Relaxed structures: Ag2BrI

Films of Ag2BrI with (11-20) faces were cut to different thicknesses. Each has the bulk's composition, and bare surfaces. Indices refer to the conventional cell of the ordered crystal (R3m). On the cubic axes of the simpler crystal in which Br and I aren't told apart, (11-20) is of the type {110}. The in-plane lattice was held at the bulk's, and all atoms relaxed.

The (11-20) surface of Ag2BrI (R3m), 4.5 Å film, relaxed in PBEsol (VASP):
8
Lattice="7.6889 0.0003 0 -2.5877 7.2793 0 0 0 15.2302" pbc="T T F"
I 3.677 0.17 6.118
Br 6.179 3.761 6.516
Ag -1.069 6.241 7.197
Ag 3.985 2.568 7.345
Ag 2.691 6.207 7.885
Ag 0.224 2.601 8.033
Br 7.473 0.121 8.714
I 2.383 3.81 9.112

The (11-20) surface of Ag2BrI (R3m), 6.7 Å film, relaxed in PBEsol (VASP):
12
Lattice="7.6889 0.0003 0 -2.5877 7.2793 0 0 0 17.4604" pbc="T T F"
I 3.885 0.025 6.128
Br 6.35 3.761 6.473
Ag 4.256 2.455 7.317
Ag -0.896 6.216 7.306
Br 7.436 0.015 8.73
Ag -0.424 2.716 8.73
I 2.289 3.782 8.73
Ag 1.823 6.792 8.73
Ag 4.256 2.455 10.144
Ag -0.896 6.216 10.154
Br 6.35 3.761 10.988
I 3.885 0.025 11.333

The (11-20) surface of Ag2BrI (R3m), 8.9 Å film, relaxed in PBEsol (VASP):
16
Lattice="7.6889 0.0003 0 -2.5877 7.2793 0 0 0 19.6906" pbc="T T F"
I 3.609 0.027 6.044
Br -1.279 3.686 6.853
Ag 4.328 2.249 7.389
Ag -0.743 6.096 7.774
Ag 2.104 6.697 8.464
Br 7.396 0.12 8.672
I 2.488 3.835 8.752
Ag -0.05 2.768 9.062
Ag -1.344 6.408 10.629
I 3.782 0.195 10.939
Br 6.102 3.76 11.019
Ag 3.398 3.057 11.227
Ag 0.551 2.456 11.916
Ag 3.034 5.889 12.302
Br 0.015 0.047 12.837
I 2.316 3.666 13.646
